Relaxed structures: MnFeCo3Ni2Pd

The Mn and Fe atoms of MnFeCo3Ni2Pd were arranged in different patterns on the sites that they share. All patterns used one cell of 16 atoms with 4 of these sites, and the atoms and the lattice relaxed.

MnFeCo3Ni2Pd (P-1), spin-polarized, relaxed in r2SCAN:
{"group": "P-1", "cell": {"a": 5.087, "b": 5.093, "c": 5.093, "alpha": 118.59, "beta": 92.17, "gamma": 118.75}, "sites": [["Co", "1e", 0.5, 0.5, 0], ["Co", "1g", 0, 0.5, 0.5], ["Co", "1h", 0.5, 0.5, 0.5], ["Fe", "1f", 0.5, 0, 0.5], ["Mn", "1a", 0, 0, 0], ["Ni", "1b", 0, 0, 0.5], ["Ni", "1c", 0, 0.5, 0], ["Pd", "1d", 0.5, 0, 0]]}

MnFeCo3Ni2Pd (C2/c), spin-polarized, relaxed in PBEsol:
{"group": "C2/c", "cell": {"a": 7.135, "b": 7.159, "c": 7.088, "beta": 90.11}, "sites": [["Co", "4c", 0.25, 0.25, 0], ["Co", "8f", 0.2463, 0.4996, 0.7501], ["Fe", "4b", 0, 0.5, 0], ["Mn", "4a", 0, 0, 0], ["Ni", "4d", 0.25, 0.25, 0.5], ["Ni", "4e", 0, 0.2504, 0.75], ["Pd", "4e", 0, 0.2495, 0.25]]}

MnFeCo3Ni2Pd (C2/m), spin-polarized, relaxed in PBEsol:
{"group": "C2/m", "cell": {"a": 7.127, "b": 7.156, "c": 7.096, "beta": 90.11}, "sites": [["Co", "2a", 0, 0, 0], ["Co", "2d", 0, 0.5, 0.5], ["Co", "8j", 0, 0.25, 0.7453], ["Fe", "4f", 0.25, 0.25, 0.5], ["Mn", "4e", 0.25, 0.25, 0], ["Ni", "2b", 0, 0.5, 0], ["Ni", "2c", 0, 0, 0.5], ["Ni", "4i", 0.2497, 0, 0.2531], ["Pd", "4i", 0.2498, 0, 0.7485]]}
